Relaxed structures: Mo3S2Te4

In Mo3S2Te4 at 4.5 GPa, every Mo atom was replaced by Nb or W. Each began in the structure of Mo3S2Te4, and the atoms and the lattice relaxed at 4.5 GPa within its symmetry.

Nb3S2Te4 (P3m1), at 4.5 GPa, relaxed in r2SCAN+D3(BJ) (VASP):
{"group": "P3m1", "cell": {"a": 3.465, "c": 19.548}, "sites": [["Nb", "1a", 0, 0, 0.0075], ["Nb", "1a", 0, 0, 0.3426], ["Nb", "1b", "1/3", "2/3", 0.6602], ["S", "1b", "1/3", "2/3", 0.2678], ["S", "1b", "1/3", "2/3", 0.4198], ["Te", "1a", 0, 0, 0.5636], ["Te", "1a", 0, 0, 0.7571], ["Te", "1b", "1/3", "2/3", 0.1036], ["Te", "1b", "1/3", "2/3", 0.9104]]}

Nb3S2Te4 (P3m1), at 4.5 GPa, relaxed in rev-vdW-DF2 (VASP):
{"group": "P3m1", "cell": {"a": 3.442, "c": 19.616}, "sites": [["Nb", "1a", 0, 0, 0.007], ["Nb", "1a", 0, 0, 0.3429], ["Nb", "1b", "1/3", "2/3", 0.6605], ["S", "1b", "1/3", "2/3", 0.2674], ["S", "1b", "1/3", "2/3", 0.4208], ["Te", "1a", 0, 0, 0.5623], ["Te", "1a", 0, 0, 0.759], ["Te", "1b", "1/3", "2/3", 0.1045], ["Te", "1b", "1/3", "2/3", 0.9083]]}

W3S2Te4 (P3m1), at 4.5 GPa, relaxed in r2SCAN+D3(BJ) (VASP):
{"group": "P3m1", "cell": {"a": 3.342, "c": 20.033}, "sites": [["S", "1b", "1/3", "2/3", 0.2714], ["S", "1b", "1/3", "2/3", 0.4207], ["Te", "1a", 0, 0, 0.5675], ["Te", "1a", 0, 0, 0.7538], ["Te", "1b", "1/3", "2/3", 0.0974], ["Te", "1b", "1/3", "2/3", 0.9111], ["W", "1a", 0, 0, 0.0042], ["W", "1a", 0, 0, 0.3459], ["W", "1b", "1/3", "2/3", 0.6606]]}

W3S2Te4 (P3m1), at 4.5 GPa, relaxed in rev-vdW-DF2 (VASP):
{"group": "P3m1", "cell": {"a": 3.344, "c": 20.017}, "sites": [["S", "1b", "1/3", "2/3", 0.271], ["S", "1b", "1/3", "2/3", 0.4218], ["Te", "1a", 0, 0, 0.5662], ["Te", "1a", 0, 0, 0.7549], ["Te", "1b", "1/3", "2/3", 0.0983], ["Te", "1b", "1/3", "2/3", 0.9096], ["W", "1a", 0, 0, 0.004], ["W", "1a", 0, 0, 0.3462], ["W", "1b", "1/3", "2/3", 0.6605]]}
